Trigonal MgIn2SnO6 from first principles

MgIn2SnO6 was derived from MgGa2SnO6 (P-3m1; itself made from InGaO3 by substitution) by replacing Ga by In.

r2SCAN+D3(BJ): meta-GGA DFT (our DFT code), gave the structure
HSE06+D3(BJ): hybrid DFT (VASP), at the r2SCAN+D3(BJ) geometry
rVV10: plane-wave DFT (our DFT code), relaxed for itself

Computing times, on virtual CPUs of a shared AMD EPYC server
Method | k-points | One run
r2SCAN+D3(BJ) (our DFT code) | 10×10×2 | 37 s on 1 CPU
rVV10 (our DFT code) | 10×10×2 | 20 s on 1 CPU
r2SCAN+rVV10 (VASP) | 10×10×2 | not given
HSE06+D3(BJ) (VASP) | 6×6×1 | not given
DD-RSH-CAM+SOC (our DFT code) | 6×6×1 | 4 min on 2 CPUs
One run is the wall time to compute the 10-atom cell from scratch, at fixed geometry with those k-points, plus any analysis of its bands, orbitals and charges, which differs between methods. One run of DD-RSH-CAM+SOC (our DFT code) leaves out the run for its permittivity.

The crystal is trigonal (P-3m1). Its primitive cell in POSCAR format:
MgIn2SnO6
1.0
3.3734 0 0
-1.6867 2.9215 0
0 0 12.8499
O Mg In Sn
6 1 2 1
Direct
0.3333 0.6667 0.433
0.6667 0.3333 0.9216
0.6667 0.3333 0.567
0.3333 0.6667 0.0784
0 0 0.2874
0 0 0.7126
0 0 0
0.6667 0.3333 0.7664
0.3333 0.6667 0.2336
0 0 0.5

Property | r2SCAN+D3(BJ) | HSE06+D3(BJ) | rVV10
Band gap (eV) | 0.60 | 1.44 | 0.00
Formation energy (eV/atom) | −1.861 | n/a | −1.762
Volume per atom (Å³) | 12.66 | n/a | 13.42
Bulk modulus (GPa) | n/a | n/a | 105
Harmonic-mean electron mass (m_e) | 0.181 | n/a | n/a

In r2SCAN+D3(BJ) the valence edge is mainly O p; the conduction edge is mainly In s, O s and Sn s. The hybrid DD-RSH-CAM+SOC in our DFT code disagrees on the band gap, giving 2.36 eV.

At 0 K, r2SCAN+D3(BJ) finds it unstable, with imaginary vibration at the zone centre (down to 66i cm⁻¹), though rVV10 finds no imaginary vibration at the zone centre.